Crystal record: Pt3Ni3Ge4 (Cm)

The starting structure is that of Pt3Ge2 (Cmcm), with 1/2 of the Pt replaced by Ni in one ordered arrangement.

Method
Structure relaxed by r2SCAN in the program VASP. Relaxed separately: PBEsol (GPAW) and the machine-learned potential MACE-MPA-0.

Computing times, on virtual CPUs of a shared Intel Xeon server
Method | k-points | One run
r2SCAN (VASP) | 10×10×5 | not given
r2SCAN (GPAW) | 10×10×5 | 18 min on 8 CPUs
PBEsol (GPAW) | 10×10×5 | 6.6 min on 8 CPUs
MS1 (VASP) | 10×10×5 | not given
MACE-MPA-0 | n/a | under 1 s on 1 CPU
One run is the wall time to compute the 10-atom cell from scratch, at fixed geometry with those k-points, plus any analysis of its bands, orbitals and charges, which differs between methods.

The properties listed below are for a state with no moment on Ni. The density of states is a broadened average over interpolated bands, and can be 20% or more from the value at the Fermi level itself.

Properties
Property | r2SCAN | PBEsol | MACE-MPA-0
Formation energy (eV/atom) | −0.355 | −0.396 | −0.361
Volume per atom (Å³) | 14.58 | 14.39 | 14.92
Bulk modulus (GPa) | n/a | n/a | 149
Density of states at E_F (states/eV per atom) | 0.42 | 0.43 | n/a

It has no band gap in r2SCAN, and the states at the Fermi level are mainly Ni d and Pt d.

Stability
At 0 K, MACE-MPA-0 finds it unstable, with imaginary vibration in a supercell of 80 atoms (down to 47i cm⁻¹).

Structure
The crystal is monoclinic (Cm). Its primitive cell in POSCAR format:
Pt3Ni3Ge4
1.0
5.919 -1.6921 0.0365
5.919 1.6921 0.0365
0.0455 0 7.2794
Ni Ge Pt
3 4 3
Direct
0.032 0.032 0.2492
0.8416 0.8416 0.0596
0.1586 0.1586 0.5538
0.4895 0.4895 0.0198
0.5137 0.5137 0.4877
0.2395 0.2395 0.2524
0.7557 0.7557 0.7493
0.9674 0.9674 0.7502
0.1606 0.1606 0.9444
0.8414 0.8414 0.4335